Relaxed structures: MnFe4PdNi4

The amount of Mo in MnFe4PdNi4 was varied, by putting it in place of one Fe atom (site 1 of 4) in cells of 20 and 10 atoms. In each cell the atoms and the lattice relaxed.

Mo substituting for Fe (site 1 of 4) in MnFe4PdNi4 (P4mm), 12.5% Mo, spin-polarized, relaxed in PBEsol:
20
Lattice="-2.5242 2.5242 0 -2.5242 -2.5242 0 2.5242 0 17.999" pbc="T T T"
Fe -2.524 0 0.001
Ni -1.262 -1.262 1.805
Ni -1.262 1.262 1.805
Fe -2.524 0 3.555
Fe 0 0 3.575
Ni -1.262 -1.262 5.28
Ni -1.262 1.262 5.28
Mn -2.524 0 7.027
Mn 0 0 7.025
Pd -1.262 -1.262 9.011
Pd -1.262 1.262 9.011
Fe -2.524 0 10.983
Fe 0 0 10.983
Ni -1.262 -1.262 12.706
Ni -1.262 1.262 12.706
Fe -2.524 0 14.42
Fe 0 0 14.439
Ni -1.262 -1.262 16.19
Ni -1.262 1.262 16.19
Mo 2.524 0 17.997

Mo substituting for Fe (site 1 of 4) in MnFe4PdNi4 (P4mm), 12.5% Mo, spin-polarized, relaxed in r2SCAN:
20
Lattice="-2.5941 2.5941 0 -2.5941 -2.5941 0 2.5941 0 17.9238" pbc="T T T"
Ni -1.297 -1.297 1.788
Ni -1.297 1.297 1.788
Fe -2.594 0 3.523
Fe 0 0 3.548
Ni -1.297 -1.297 5.229
Ni -1.297 1.297 5.229
Mn -2.594 0 6.965
Mn 0 0 6.973
Pd -1.297 -1.297 9.01
Pd -1.297 1.297 9.01
Fe -2.594 0 10.963
Fe 0 0 10.965
Ni -1.297 -1.297 12.661
Ni -1.297 1.297 12.661
Fe -2.594 0 14.363
Fe 0 0 14.387
Ni -1.297 -1.297 16.13
Ni -1.297 1.297 16.13
Mo -2.594 0 17.918
Fe 0 0 17.919

Mo substituting for Fe (site 1 of 4) in MnFe4PdNi4 (P4mm), 25% Mo, spin-polarized, relaxed in PBEsol:
10
Lattice="2.5702 0 0 0 2.5702 0 0 0 17.8996" pbc="T T T"
Ni 1.285 1.285 1.904
Fe 0 0 3.602
Ni 1.285 1.285 5.279
Mn 0 0 6.999
Pd 1.285 1.285 8.982
Fe 0 0 10.908
Ni 1.285 1.285 12.597
Fe 0 0 14.29
Ni 1.285 1.285 15.989
Mo 0 0 17.897

Mo substituting for Fe (site 1 of 4) in MnFe4PdNi4 (P4mm), 25% Mo, spin-polarized, relaxed in r2SCAN:
10
Lattice="2.6225 0 0 0 2.6225 0 0 0 17.8912" pbc="T T T"
Ni 1.311 1.311 1.895
Fe 0 0 3.586
Ni 1.311 1.311 5.248
Mn 0 0 6.98
Pd 1.311 1.311 8.996
Fe 0 0 10.92
Ni 1.311 1.311 12.602
Fe 0 0 14.292
Ni 1.311 1.311 15.995
Mo 0 0 17.887

Mo substituting for Fe (site 1 of 4) in MnFe4PdNi4 (P4mm), 25% Mo, spin-polarized, relaxed in HSE06 (doubtful):
10
Lattice="2.7094 0 0 0 2.7094 0 0 0 17.4047" pbc="T T T"
Ni 1.355 1.355 1.862
Fe 0 0 3.459
Ni 1.355 1.355 5.044
Mn 0 0 6.773
Pd 1.355 1.355 8.734
Fe 0 0 10.63
Ni 1.355 1.355 12.342
Fe 0 0 13.937
Ni 1.355 1.355 15.544
Mo 0 0 17.401
